Relaxed structures: Ga3Al3As5Sb

In Ga3Al3As5Sb, one Al atom in 12 (site 1 of 3) was replaced by Be or Pb. All runs used one cell of 48 atoms, in which the atoms and the lattice relaxed.

Ga3Al3As5Sb (Pm), relaxed in HSE06:
{"group": "Pm", "cell": {"a": 7.06, "b": 4.075, "c": 9.978, "beta": 90.03}, "sites": [["Al", "1a", 0.3481, 0, 0.3223], ["Al", "1a", 0.9972, 0, 0.0044], ["Al", "1b", 0.5024, 0.5, 0.9965], ["As", "1a", 0.3357, 0, 0.0754], ["As", "1a", 0.6666, 0, 0.4164], ["As", "1a", 0.9961, 0, 0.7571], ["As", "1b", 0.503, 0.5, 0.7501], ["As", "1b", 0.8304, 0.5, 0.0832], ["Ga", "1a", 0.6661, 0, 0.6658], ["Ga", "1b", 0.1662, 0.5, 0.6804], ["Ga", "1b", 0.8212, 0.5, 0.3304], ["Sb", "1b", 0.1669, 0.5, 0.4181]]}

Be substituting for Al (site 1 of 3) in Ga3Al3As5Sb (Pm), 1 in 12, relaxed in r2SCAN:
48
Lattice="7.0281 -8.0706 -0.0021 7.0281 8.0706 -0.0021 -7.0311 0 9.954" pbc="T T T"
Al 3.44 -2.017 0.026
Al 10.558 -1.978 0.015
Al 3.44 2.017 0.026
Al 10.558 1.978 0.015
As 0.04 0 2.257
As 7.057 -4.038 2.407
As 7.059 0 2.41
As 7.057 4.038 2.407
As 3.486 -2.017 2.487
As 10.528 -2.016 2.477
As 3.486 2.017 2.487
As 10.528 2.016 2.477
Ga 5.887 -6.099 3.129
Ga 5.887 6.099 3.129
Ga 5.855 -2.022 3.165
Ga 5.855 2.022 3.165
Ga 2.344 -4.042 3.325
Ga 2.298 0 3.295
Ga 9.38 0 3.323
Ga 2.344 4.042 3.325
As 2.329 -4.05 5.812
Sb -1.159 -2.011 5.752
Sb 5.868 -2.008 5.777
As 2.351 0 5.793
As 9.355 0 5.807
Sb -1.159 2.011 5.752
Sb 5.868 2.008 5.777
As 2.329 4.05 5.812
Ga 1.25 -6.063 6.745
Ga 1.261 -2.013 6.678
Ga 1.261 2.013 6.678
Ga 1.25 6.063 6.745
Al 4.563 -4.038 6.765
Al -2.471 0 6.773
Al 4.565 0 6.823
Al 4.563 4.038 6.765
As 1.203 -2.025 9.126
As 1.203 2.025 9.126
As 1.118 -6.17 9.181
As -2.363 -4.027 9.212
As -2.369 0 9.218
As -2.363 4.027 9.212
As 1.118 6.17 9.181
As 4.805 0 9.253
Al 0.036 -4.076 9.892
Al 0.017 0 9.9
Be 7.051 0 9.902
Al 0.036 4.076 9.892

Be substituting for Al (site 1 of 3) in Ga3Al3As5Sb (Pm), 1 in 12, relaxed in PBEsol:
48
Lattice="7.0137 -8.055 0.0011 7.0137 8.055 0.0011 -7.0121 0 9.9315" pbc="T T T"
Al 3.426 -2.013 0.029
Al 10.54 -1.971 0.019
Al 3.426 2.013 0.029
Al 10.54 1.971 0.019
As 0.045 0 2.235
As 7.045 -4.031 2.407
As 7.049 0 2.411
As 7.045 4.031 2.407
As 3.478 -2.013 2.488
As 10.507 -2.013 2.479
As 3.478 2.013 2.488
As 10.507 2.013 2.479
Ga 5.877 -6.09 3.12
Ga 5.877 6.09 3.12
Ga 5.844 -2.017 3.159
Ga 5.844 2.017 3.159
Ga 2.339 -4.035 3.323
Ga 2.292 0 3.288
Ga 9.364 0 3.322
Ga 2.339 4.035 3.323
Sb -1.155 -2.005 5.734
Sb -1.155 2.005 5.734
As 2.323 -4.045 5.802
Sb 5.859 -2.002 5.766
As 2.347 0 5.778
As 9.335 0 5.798
Sb 5.859 2.002 5.766
As 2.323 4.045 5.802
Ga 1.249 -6.052 6.735
Ga 1.26 -2.009 6.661
Ga 1.26 2.009 6.661
Ga 1.249 6.052 6.735
Al 4.558 -4.03 6.755
Al -2.464 0 6.763
Al 4.557 0 6.819
Al 4.558 4.03 6.755
As 1.209 -2.021 9.105
As 1.209 2.021 9.105
As 1.109 -6.173 9.168
As -2.353 -4.017 9.199
As -2.36 0 9.207
As 4.821 0 9.249
As -2.353 4.017 9.199
As 1.109 6.173 9.168
Al 0.044 -4.069 9.871
Al 0.024 0 9.88
Be 7.04 0 9.884
Al 0.044 4.069 9.871

Be substituting for Al (site 1 of 3) in Ga3Al3As5Sb (Pm), 1 in 12, relaxed in HSE06:
48
Lattice="7.0482 -8.0552 -0.0117 7.0482 8.0552 -0.0117 -7.0648 0 9.9953" pbc="T T T"
Al 3.447 -2.013 0.022
Al 10.589 -1.972 0.002
Al 3.447 2.013 0.022
Al 10.589 1.972 0.002
As 0.038 0 2.258
As 7.074 -4.031 2.403
As 7.077 0 2.406
As 7.074 4.031 2.403
As 3.492 -2.013 2.484
As 10.556 -2.012 2.465
As 3.492 2.013 2.484
As 10.556 2.012 2.465
Ga 5.896 -6.088 3.129
Ga 5.896 6.088 3.129
Ga 5.862 -2.018 3.165
Ga 5.862 2.018 3.165
Ga 2.345 -4.035 3.33
Ga 2.298 0 3.299
Ga 9.402 0 3.317
Ga 2.345 4.035 3.33
As 2.33 -4.043 5.824
Sb -1.166 -2.007 5.768
Sb 5.881 -2.003 5.782
As 2.353 0 5.804
As 9.376 0 5.807
Sb -1.166 2.007 5.768
Sb 5.881 2.003 5.782
As 2.33 4.043 5.824
Ga 1.255 -2.009 6.706
Ga 1.255 2.009 6.706
Ga 1.244 -6.052 6.774
Al 4.559 -4.029 6.788
Al -2.496 0 6.806
Al 4.56 0 6.848
Al 4.559 4.029 6.788
Ga 1.244 6.052 6.774
As 1.107 -6.163 9.211
As -2.38 -4.019 9.243
As 1.197 -2.021 9.156
As -2.387 0 9.248
As 1.197 2.021 9.156
As -2.38 4.019 9.243
As 1.107 6.163 9.211
As 4.815 0 9.275
Al 0.023 -4.069 9.927
Al 0.003 0 9.935
Be 7.058 0 9.932
Al 0.023 4.069 9.927

Pb substituting for Al (site 1 of 3) in Ga3Al3As5Sb (Pm), 1 in 12, relaxed in r2SCAN:
48
Lattice="7.107 -8.2045 0.0048 7.107 8.2045 0.0048 -7.1001 0 9.9943" pbc="T T T"
Al 3.612 -2.077 0.043
Al 3.612 2.077 0.043
Al 10.574 -2.082 0.063
Al 10.574 2.082 0.063
As 7.14 -4.103 2.443
As 7.138 0 2.44
As 7.14 4.103 2.443
As 10.631 -2.052 2.522
As 3.546 -2.044 2.501
As 3.546 2.044 2.501
As 10.631 2.052 2.522
As 0.013 0 2.634
Ga 5.905 -6.118 3.23
Ga 5.936 -2.047 3.201
Ga 5.936 2.047 3.201
Ga 5.905 6.118 3.23
Ga 2.381 -4.085 3.326
Ga 2.381 4.085 3.326
Ga 2.396 0 3.357
Ga 9.475 0 3.352
As 2.387 -4.074 5.812
Sb -1.194 -2.067 5.845
Sb 5.934 -2.048 5.831
As 2.355 0 5.834
As 9.485 0 5.848
Sb 5.934 2.048 5.831
Sb -1.194 2.067 5.845
As 2.387 4.074 5.812
Ga 1.301 -6.121 6.642
Ga 1.301 6.121 6.642
Ga 1.267 -2.052 6.692
Al 4.606 0 6.741
Ga 1.267 2.052 6.692
Al 4.632 -4.085 6.791
Al -2.469 0 6.773
Al 4.632 4.085 6.791
As 1.363 -5.934 9.089
As 1.363 5.934 9.089
As 1.176 -2.041 9.165
As -2.375 0 9.241
As 4.457 0 9.183
As 1.176 2.041 9.165
As -2.36 -4.139 9.252
As -2.36 4.139 9.252
Pb 7.135 0 9.908
Al 0.023 -4.067 9.965
Al 0.021 0 9.959
Al 0.023 4.067 9.965

Pb substituting for Al (site 1 of 3) in Ga3Al3As5Sb (Pm), 1 in 12, relaxed in PBEsol:
48
Lattice="7.0944 -8.1926 0.0095 7.0944 8.1926 0.0095 -7.081 0 9.9693" pbc="T T T"
Al 3.605 -2.069 0.048
Al 3.605 2.069 0.048
Al 10.556 -2.082 0.074
Al 10.556 2.082 0.074
As 7.131 -4.095 2.446
As 7.128 0 2.442
As 7.131 4.095 2.446
As 3.539 -2.041 2.504
As 10.611 -2.048 2.53
As 3.539 2.041 2.504
As 10.611 2.048 2.53
As 0.016 0 2.642
Ga 5.894 -6.105 3.219
Ga 5.927 -2.044 3.191
Ga 5.927 2.044 3.191
Ga 5.894 6.105 3.219
Ga 2.378 -4.08 3.322
Ga 2.378 4.08 3.322
Ga 2.398 0 3.353
Ga 9.458 0 3.352
As 2.382 -4.072 5.8
Sb -1.185 -2.063 5.826
Sb 5.925 -2.047 5.817
As 2.354 0 5.825
As 9.469 0 5.839
Sb 5.925 2.047 5.817
Sb -1.185 2.063 5.826
As 2.382 4.072 5.8
Ga 1.298 -6.117 6.625
Ga 1.298 6.117 6.625
Ga 1.271 -2.05 6.676
Al 4.606 0 6.731
Ga 1.271 2.05 6.676
Al 4.625 -4.083 6.781
Al -2.46 0 6.756
Al 4.625 4.083 6.781
As 1.362 -5.934 9.07
As 1.185 -2.038 9.14
As 1.185 2.038 9.14
As 1.362 5.934 9.07
As -2.352 -4.13 9.234
As -2.36 0 9.221
As 4.475 0 9.177
As -2.352 4.13 9.234
Al 0.029 -4.06 9.945
Al 0.032 0 9.937
Pb 7.136 0 9.908
Al 0.029 4.06 9.945

Pb substituting for Al (site 1 of 3) in Ga3Al3As5Sb (Pm), 1 in 12, relaxed in HSE06:
48
Lattice="7.1135 -8.1968 -0.0007 7.1135 8.1968 -0.0007 -7.1145 0 10.0205" pbc="T T T"
Al 3.625 -2.082 0.033
Al 10.568 -2.074 0.045
Al 3.625 2.082 0.033
Al 10.568 2.074 0.045
As 7.145 -4.104 2.441
As 7.143 0 2.439
As 7.145 4.104 2.441
As 3.552 -2.041 2.495
As 10.643 -2.049 2.51
As 3.552 2.041 2.495
As 10.643 2.049 2.51
As 0.018 0 2.621
Ga 5.912 -6.121 3.247
Ga 5.94 -2.048 3.217
Ga 5.94 2.048 3.217
Ga 5.912 6.121 3.247
Ga 2.386 -4.08 3.331
Ga 2.386 4.08 3.331
Ga 2.39 0 3.363
Ga 9.485 0 3.355
As 2.389 -4.067 5.819
Sb 5.937 -2.044 5.848
As 2.351 0 5.842
Sb 5.937 2.044 5.848
As 2.389 4.067 5.819
Sb -1.205 -2.068 5.867
As 9.49 0 5.853
Sb -1.205 2.068 5.867
Ga 1.303 -6.111 6.662
Ga 1.26 -2.05 6.709
Ga 1.26 2.05 6.709
Ga 1.303 6.111 6.662
Al 4.631 -4.077 6.809
Al -2.475 0 6.792
Al 4.599 0 6.751
Al 4.631 4.077 6.809
As 1.377 -5.925 9.107
As 1.377 5.925 9.107
As 1.152 -2.045 9.184
As 4.415 0 9.178
As 1.152 2.045 9.184
As -2.364 -4.151 9.276
As -2.381 0 9.261
As -2.364 4.151 9.276
Pb 7.114 0 9.897
Al 0.019 -4.078 9.983
Al 0.01 0 9.979
Al 0.019 4.078 9.983
